Relaxed structures: SnGeSi

One point defect at a time was put into SnGeSi: Si vacancy (next to 4 Sn); Sn-on-Si antisite (next to 4 Sn); Si-on-Sn antisite (next to 1 Ge and 3 Si). The perfect cell has 24 atoms. Its lattice was held, and the atoms relaxed.

A neutral Si vacancy (next to 4 Sn) in SnGeSi (P3m1), 24-atom cell, relaxed in PBEsol (GPAW):
{"group": "P3m1", "cell": {"a": 8.343, "c": 10.206}, "sites": [["Ge", "1b", "1/3", "2/3", 0.0202], ["Ge", "1c", "2/3", "1/3", 0.0809], ["Ge", "3d", 0.1637, 0.3274, 0.0907], ["Ge", "3d", 0.3296, 0.1648, 0.0054], ["Si", "1c", "2/3", "1/3", 0.3198], ["Si", "3d", 0.0014, 0.5007, 0.6613], ["Si", "3d", 0.1595, 0.3191, 0.3298], ["Sn", "1a", 0, 0, 0.4549], ["Sn", "1b", "1/3", "2/3", 0.7555], ["Sn", "3d", 0.003, 0.5015, 0.4064], ["Sn", "3d", 0.3166, 0.1583, 0.7412]]}

A neutral Sn-on-Si antisite (next to 4 Sn) in SnGeSi (P3m1), 24-atom cell, relaxed in PBEsol (GPAW):
{"group": "P3m1", "cell": {"a": 8.343, "c": 10.206}, "sites": [["Ge", "1b", "1/3", "2/3", 0.0074], ["Ge", "1c", "2/3", "1/3", 0.0932], ["Ge", "3d", 0.1683, 0.3367, 0.0846], ["Ge", "3d", 0.3359, 0.168, 0.0161], ["Si", "1c", "2/3", "1/3", 0.327], ["Si", "3d", 0.1691, 0.3383, 0.3194], ["Si", "3d", 0.5, 0, 0.6653], ["Sn", "1a", 0, 0, 0.3915], ["Sn", "1a", 0, 0, 0.6604], ["Sn", "1b", "1/3", "2/3", 0.751], ["Sn", "3d", 0.3479, 0.1739, 0.759], ["Sn", "3d", 0.5001, 0.0002, 0.4121]]}

A neutral Si-on-Sn antisite (next to 1 Ge and 3 Si) in SnGeSi (P3m1), 24-atom cell, relaxed in PBEsol (GPAW):
{"group": "P3m1", "cell": {"a": 8.343, "c": 10.206}, "sites": [["Ge", "1a", 0, 0, 0.9949], ["Ge", "1b", "1/3", "2/3", 0.0923], ["Ge", "3d", 0.0004, 0.5002, 0.0124], ["Ge", "3d", 0.3301, 0.1651, 0.0828], ["Si", "1a", 0, 0, 0.7518], ["Si", "1b", "1/3", "2/3", 0.3314], ["Si", "1c", "2/3", "1/3", 0.662], ["Si", "3d", 0.1572, 0.3144, 0.6714], ["Si", "3d", 0.3304, 0.1652, 0.3198], ["Sn", "1c", "2/3", "1/3", 0.4054], ["Sn", "3d", 0.1646, 0.3292, 0.4153], ["Sn", "3d", 0.5, 0.0001, 0.7524]]}
